Relaxed structures: HgZnO2

Films of HgZnO2 with (11-20) faces were cut to different thicknesses. Each has the bulk's composition, and bare surfaces. Indices refer to the conventional cell of the ordered crystal (P3m1). The in-plane lattice was held at the bulk's, and all atoms relaxed.

The (11-20) surface of HgZnO2 (P3m1), 3.4 Å film, relaxed in PBE:
8
Lattice="5.9537 0 0 0 5.8953 0 0 0 14.7018" pbc="T T F"
O 1.164 2.804 6.543
Hg 5.618 4.151 6.609
O 3.815 5.136 6.74
Zn 2.735 3.63 7.033
Zn 2.735 0.683 7.668
O 3.815 2.188 7.962
Hg 5.618 1.203 8.093
O 1.164 5.752 8.159

The (11-20) surface of HgZnO2 (P3m1), 5.1 Å film, relaxed in PBE:
12
Lattice="5.9537 0 0 0 5.8953 0 0 0 16.4035" pbc="T T F"
O 1.107 2.843 6.322
Hg 5.594 4.215 6.457
O 3.774 5.124 6.631
Zn 2.73 3.554 6.79
Zn 3.002 0.364 8.202
Hg 5.742 1.419 8.202
O 3.699 2.249 8.202
O 1.144 5.761 8.202
Zn 2.73 3.554 9.614
O 3.774 5.124 9.772
Hg 5.594 4.215 9.947
O 1.107 2.843 10.081

The (11-20) surface of HgZnO2 (P3m1), 6.8 Å film, relaxed in PBE:
16
Lattice="5.9537 0 0 0 5.8953 0 0 0 18.1053" pbc="T T F"
O 1.075 2.883 6.28
Hg 5.561 4.243 6.469
O 3.721 5.086 6.688
Zn 2.694 3.478 6.946
Hg 5.793 1.533 8.104
Zn 3.005 0.317 8.17
O 3.691 2.22 8.189
O 1.124 5.786 8.215
O 1.124 2.839 9.89
Zn 3.005 3.265 9.935
O 3.691 5.168 9.917
Hg 5.793 4.481 10.002
Zn 2.694 0.531 11.16
O 3.721 2.138 11.417
Hg 5.561 1.295 11.636
O 1.075 5.83 11.825
